Magnetic moments of Ag3V5P6 (I-43m)

The starting structure is that of Ag3Ge5P6 (I-43m), with Ge replaced by V.

VASP relaxed the atoms and the lattice in PBE, with PBE PAW potentials (P, V_pv, Ag), a 520 eV cutoff, Gaussian smearing of 0.1 eV and 4×4×4 k-points along the computed cell's own vectors. The spins are collinear and spin–orbit coupling is left out, so no moment has an orbital part. An atom's moment is the part within a sphere round it, so the atoms' moments needn't add up to the cell's. In a test, such moments on V to Ni lay typically 0.2 to 0.4 μB from measured ordered moments. In a test, a search of spin orders like the one below ended with antiparallel spins for three in four known antiferromagnets, and with parallel ones for seven in eight ferromagnets.

Computing times, on virtual CPUs of a shared Intel Xeon server
Method | k-points | Work | Runs | Total CPU time
PBE (VASP) | 4×4×4 | 1 cell of 28 atoms, relaxed | 4 | 4.6 h
A total includes any relaxation, mostly from another method's geometry, and further runs for band edges, spin states, other properties or references, whose cells and meshes can differ.

A machine-learned potential finds that the relaxed structure, once disturbed, distorts and gains about 349 meV per atom or more. The PBE formation energy is against the pure elements, each relaxed by the same method, and has no fitted corrections. In a test on known compounds, such values lay typically 0.05 eV per atom from measured enthalpies, and over 0.18 in one case of ten.

Property | Method and value
Net spin moment of the 28-atom cell | PBE gives 12.21 μB
Formation energy | PBE gives 0.092 eV/atom
Volume | PBE gives 18.58 Å³ per atom

In PBE the state given has parallel spins, and no gap or one of under 0.1 eV. Its spins started with sizes of 2.5 μB on V. The crystal was first relaxed from a start with parallel spins, and two other patterns of signs were then tried at that geometry. The first state is the one given. The nearest other had antiparallel spins that don't cancel, with a net moment of 8.07 μB for this cell, and lay 14 meV per atom of V above it. An order that wasn't tried may lie lower. The relaxation kept the symmetry of the atoms and their starting spins. Any distortions of under 0.02 Å were then averaged out.

As the formation energy is positive, the crystal is unstable against its elements in this method.

The crystal is cubic, I-43m (No. 217), with a = 10.134 Å. These and the sites are of the conventional cell, and the computed one has 28 atoms.

Element | Site | Position | Spin moment in PBE (μB)
P | 24g | 0.1311, 0.1311, 0.3570 | −0.08
V | 12d | 0, 1/4, 1/2 | 0.77
V | 8c | 0.2879, 0.2879, 0.2879 | 1.74
Ag | 12e | 0, 0, 0.1997 | 0.00